Relaxed structures: InGaSb2

The amount of Sn in InGaSb2 was varied, by putting it in place of one In atom in cells of 28 and 16 atoms. In each cell the atoms and the lattice relaxed.

Sn substituting for In in InGaSb2 (R3m), 14.3% Sn, relaxed in LDA (GPAW):
{"group": "R3", "cell": {"a": 11.695, "c": 21.752}, "sites": [["Ga", "3a", 0, 0, 0.7141], ["Ga", "9b", 0.0488, 0.8084, 0.3803], ["Ga", "9b", 0.144, 0.43, 0.7127], ["In", "9b", 0.0457, 0.8083, 0.8822], ["In", "9b", 0.1458, 0.4295, 0.2162], ["Sb", "3a", 0, 0, 0.3451], ["Sb", "3a", 0, 0, 0.8347], ["Sb", "9b", 0.0478, 0.8092, 0.0101], ["Sb", "9b", 0.0495, 0.8113, 0.5009], ["Sb", "9b", 0.1405, 0.426, 0.834], ["Sb", "9b", 0.1426, 0.4294, 0.3441], ["Sn", "3a", 0, 0, 0.2148]]}

Sn substituting for In in InGaSb2 (R3m), 25% Sn, relaxed in LDA (GPAW):
{"group": "R3m", "cell": {"a": 8.845, "c": 21.858}, "sites": [["Ga", "3a", 0, 0, 0.9996], ["Ga", "9b", 0.0043, 0.5021, 0.9986], ["In", "9b", 0.1684, 0.3367, 0.8352], ["Sb", "3a", 0, 0, 0.1197], ["Sb", "3a", 0, 0, 0.6325], ["Sb", "9b", 0.0018, 0.5009, 0.6291], ["Sb", "9b", 0.1692, 0.3383, 0.4527], ["Sn", "3a", 0, 0, 0.5016]]}
